Relaxed structures: MoAlB4

In MoAlB4, every Al atom was replaced by Si or Ga. Each began in the structure of MoAlB4, and the atoms and the lattice relaxed within its symmetry.

MoAlB4 (P6/mmm), relaxed in rSCAN (VASP):
{"group": "P6/mmm", "cell": {"a": 2.965, "c": 6.732}, "sites": [["Al", "1b", 0, 0, 0.5], ["B", "4h", "1/3", "2/3", 0.2601], ["Mo", "1a", 0, 0, 0]]}

MoAlB4 (P6/mmm), relaxed in OFR2 (VASP):
{"group": "P6/mmm", "cell": {"a": 2.975, "c": 6.759}, "sites": [["Al", "1b", 0, 0, 0.5], ["B", "4h", "1/3", "2/3", 0.2579], ["Mo", "1a", 0, 0, 0]]}

MoSiB4 (P6/mmm), unstable to distortion according to a learned potential, relaxed in PBEsol (our DFT code):
{"group": "P6/mmm", "cell": {"a": 2.99, "c": 6.811}, "sites": [["B", "4h", "1/3", "2/3", 0.2479], ["Mo", "1a", 0, 0, 0], ["Si", "1b", 0, 0, 0.5]]}

MoSiB4 (P6/mmm), unstable to distortion according to a learned potential, relaxed in rSCAN (VASP):
{"group": "P6/mmm", "cell": {"a": 2.989, "c": 6.857}, "sites": [["B", "4h", "1/3", "2/3", 0.2502], ["Mo", "1a", 0, 0, 0], ["Si", "1b", 0, 0, 0.5]]}

MoSiB4 (P6/mmm), unstable to distortion according to a learned potential, relaxed in OFR2 (VASP):
{"group": "P6/mmm", "cell": {"a": 3.004, "c": 6.898}, "sites": [["B", "4h", "1/3", "2/3", 0.2462], ["Mo", "1a", 0, 0, 0], ["Si", "1b", 0, 0, 0.5]]}

MoGaB4 (P6/mmm), unstable to distortion according to a learned potential, relaxed in PBEsol (our DFT code):
{"group": "P6/mmm", "cell": {"a": 2.994, "c": 7.229}, "sites": [["B", "4h", "1/3", "2/3", 0.23], ["Ga", "1b", 0, 0, 0.5], ["Mo", "1a", 0, 0, 0]]}

MoGaB4 (P6/mmm), unstable to distortion according to a learned potential, relaxed in rSCAN (VASP):
{"group": "P6/mmm", "cell": {"a": 2.997, "c": 7.251}, "sites": [["B", "4h", "1/3", "2/3", 0.2323], ["Ga", "1b", 0, 0, 0.5], ["Mo", "1a", 0, 0, 0]]}

MoGaB4 (P6/mmm), unstable to distortion according to a learned potential, relaxed in OFR2 (VASP) (doubtful: it relaxed to a cell whose proportions differ from the given one's by over 8%):
{"group": "P6/mmm", "cell": {"a": 2.98, "c": 7.87}, "sites": [["B", "4h", "1/3", "2/3", 0.212], ["Ga", "1b", 0, 0, 0.5], ["Mo", "1a", 0, 0, 0]]}

MoSiB4 (P6/mmm), held on the lattice of MoAlB4, relaxed in r2SCAN (our DFT code):
{"group": "P6/mmm", "cell": {"a": 2.969, "c": 6.745}, "sites": [["B", "4h", "1/3", "2/3", 0.2535], ["Mo", "1a", 0, 0, 0], ["Si", "1b", 0, 0, 0.5]]}

MoSiB4 (P6/mmm), held on the lattice of MoAlB4, relaxed in PBEsol (our DFT code):
{"group": "P6/mmm", "cell": {"a": 2.968, "c": 6.712}, "sites": [["B", "4h", "1/3", "2/3", 0.2508], ["Mo", "1a", 0, 0, 0], ["Si", "1b", 0, 0, 0.5]]}

MoSiB4 (P6/mmm), held on the lattice of MoAlB4, relaxed in rSCAN (VASP):
{"group": "P6/mmm", "cell": {"a": 2.965, "c": 6.731}, "sites": [["B", "4h", "1/3", "2/3", 0.2539], ["Mo", "1a", 0, 0, 0], ["Si", "1b", 0, 0, 0.5]]}

MoSiB4 (P6/mmm), held on the lattice of MoAlB4, relaxed in OFR2 (VASP):
{"group": "P6/mmm", "cell": {"a": 2.975, "c": 6.759}, "sites": [["B", "4h", "1/3", "2/3", 0.2505], ["Mo", "1a", 0, 0, 0], ["Si", "1b", 0, 0, 0.5]]}
